Relaxed structures: Hf3TaC4

In Hf3TaC4, every Hf atom was replaced by Ti, Zr or Nb. Each began in the structure of Hf3TaC4, and the atoms and the lattice relaxed within its symmetry.

Hf3TaC4 (Pm-3m), relaxed in r2SCAN (VASP):
{"group": "Pm-3m", "cell": {"a": 4.584}, "sites": [["C", "1a", 0, 0, 0], ["C", "3c", 0, 0.5, 0.5], ["Hf", "3d", 0, 0, 0.5], ["Ta", "1b", 0.5, 0.5, 0.5]]}

Hf3TaC4 (Pm-3m), relaxed in LDA (VASP):
{"group": "Pm-3m", "cell": {"a": 4.534}, "sites": [["C", "1a", 0, 0, 0], ["C", "3c", 0, 0.5, 0.5], ["Hf", "3d", 0, 0, 0.5], ["Ta", "1b", 0.5, 0.5, 0.5]]}

Hf3TaC4 (Pm-3m), relaxed in TPSS (VASP):
{"group": "Pm-3m", "cell": {"a": 4.59}, "sites": [["C", "1a", 0, 0, 0], ["C", "3c", 0, 0.5, 0.5], ["Hf", "3d", 0, 0, 0.5], ["Ta", "1b", 0.5, 0.5, 0.5]]}

TaNb3C4 (Pm-3m), relaxed in r2SCAN (VASP):
{"group": "Pm-3m", "cell": {"a": 4.477}, "sites": [["C", "1a", 0, 0, 0], ["C", "3c", 0, 0.5, 0.5], ["Nb", "3d", 0, 0, 0.5], ["Ta", "1b", 0.5, 0.5, 0.5]]}

TaNb3C4 (Pm-3m), relaxed in LDA (VASP):
{"group": "Pm-3m", "cell": {"a": 4.428}, "sites": [["C", "1a", 0, 0, 0], ["C", "3c", 0, 0.5, 0.5], ["Nb", "3d", 0, 0, 0.5], ["Ta", "1b", 0.5, 0.5, 0.5]]}

TaNb3C4 (Pm-3m), relaxed in TPSS (VASP):
{"group": "Pm-3m", "cell": {"a": 4.499}, "sites": [["C", "1a", 0, 0, 0], ["C", "3c", 0, 0.5, 0.5], ["Nb", "3d", 0, 0, 0.5], ["Ta", "1b", 0.5, 0.5, 0.5]]}

TaTi3C4 (Pm-3m), held on the lattice of Hf3TaC4, relaxed in r2SCAN (VASP):
{"group": "Pm-3m", "cell": {"a": 4.584}, "sites": [["C", "1a", 0, 0, 0], ["C", "3c", 0, 0.5, 0.5], ["Ta", "1b", 0.5, 0.5, 0.5], ["Ti", "3d", 0, 0, 0.5]]}

TaTi3C4 (Pm-3m), held on the lattice of Hf3TaC4, relaxed in PBEsol (Quantum ESPRESSO):
{"group": "Pm-3m", "cell": {"a": 4.56}, "sites": [["C", "1a", 0, 0, 0], ["C", "3c", 0, 0.5, 0.5], ["Ta", "1b", 0.5, 0.5, 0.5], ["Ti", "3d", 0, 0, 0.5]]}
